Relaxed structures: Li2TaNbO6

A uniaxial stress strained Li2TaNbO6 along [0001]. Positive strain is tensile. Indices refer to the conventional cell of the ordered crystal (R-3). The atoms and the rest of the lattice relaxed, so that the only stress is the imposed one.

Li2TaNbO6 (R-3), -0.75% uniaxial strain along [0001], relaxed in PBE (VASP):
{"group": "R-3", "cell": {"a": 5.222, "c": 13.748}, "sites": [["Li", "6c", 0, 0, 0.2244], ["Nb", "3b", 0, 0, 0.5], ["O", "18f", 0.0046, 0.382, 0.7522], ["Ta", "3a", 0, 0, 0]]}

Li2TaNbO6 (R-3), +0.75% uniaxial strain along [0001], relaxed in PBE (VASP):
{"group": "R-3", "cell": {"a": 5.198, "c": 13.956}, "sites": [["Li", "6c", 0, 0, 0.2214], ["Nb", "3b", 0, 0, 0.5], ["O", "18f", 0.005, 0.3825, 0.7524], ["Ta", "3a", 0, 0, 0]]}

Li2TaNbO6 (R-3), +1.5% uniaxial strain along [0001], relaxed in PBE (VASP):
{"group": "R-3", "cell": {"a": 5.186, "c": 14.06}, "sites": [["Li", "6c", 0, 0, 0.2198], ["Nb", "3b", 0, 0, 0.5], ["O", "18f", 0.0053, 0.6225, 0.7525], ["Ta", "3a", 0, 0, 0]]}

Li2TaNbO6 (R-3), +1.5% uniaxial strain along [0001], other dimensions held, relaxed in PBE (VASP):
{"group": "R-3", "cell": {"a": 5.21, "c": 14.06}, "sites": [["Li", "6c", 0, 0, 0.2208], ["Nb", "3b", 0, 0, 0.5], ["O", "18f", 0.0052, 0.6205, 0.7525], ["Ta", "3a", 0, 0, 0]]}
